Monoclinic Y4GaAlSb6 from first principles

Y4GaAlSb6 was derived from In4GaAlSb6 (Pm; itself made from InSb by substitution) by replacing In by Y.

Method
r2SCAN: meta-GGA DFT (VASP), gave the structure
PBE: plane-wave DFT (VASP), relaxed for itself
PET-OMat-S: machine-learned potential, relaxed for itself

Computing times, on virtual CPUs of a shared server
Method | k-points | One run
r2SCAN (VASP) | 4×7×3 | 4.1 min on 4 CPUs
PBE (VASP) | 4×7×3 | 3.7 min on 2 CPUs
PET-OMat-S | n/a | under 1 s on 1 CPU
One run is the wall time to compute the 12-atom cell from scratch, at fixed geometry with those k-points, plus any analysis of its bands, orbitals and charges, which differs between methods.

An atom moved by 1.1 Å as the cell relaxed, so its bonds may not be those that it was built with. The cell's proportions changed by 41% as it relaxed.

Structure
data_Y4GaAlSb6
_symmetry_space_group_name_H-M 'Pm'
_symmetry_Int_Tables_number 6
_cell_length_a 8.851
_cell_length_b 4.426
_cell_length_c 9.513
_cell_angle_alpha 90
_cell_angle_beta 102.74
_cell_angle_gamma 90
loop_
_atom_site_label
_atom_site_fract_x
_atom_site_fract_y
_atom_site_fract_z
Al1 0.2799 0 0.2735
Ga1 0.6669 0 0.6553
Y1 0.8898 0 0.9239
Y2 0.5261 0.5 0.117
Y3 0.8441 0.5 0.4476
Y4 0.2395 0.5 0.7485
Sb1 0.5974 0.5 0.8103
Sb2 0.0086 0 0.6357
Sb3 0.1856 0.5 0.3844
Sb4 0.271 0 0.9923
Sb5 0.5884 0 0.367
Sb6 0.9026 0.5 0.1443

Al has 4 Sb at 2.66 to 2.68 Å.

Properties
Formation energy (eV/atom): r2SCAN gives −0.699, PBE gives −0.564, PET-OMat-S gives −0.556
Volume per atom (Å³): r2SCAN gives 30.29, PBE gives 30.39, PET-OMat-S gives 29.94
Bulk modulus (GPa): PET-OMat-S gives 25

It has no band gap in r2SCAN.

Stability
At 0 K, PET-OMat-S finds no imaginary vibration in a supercell of 48 atoms.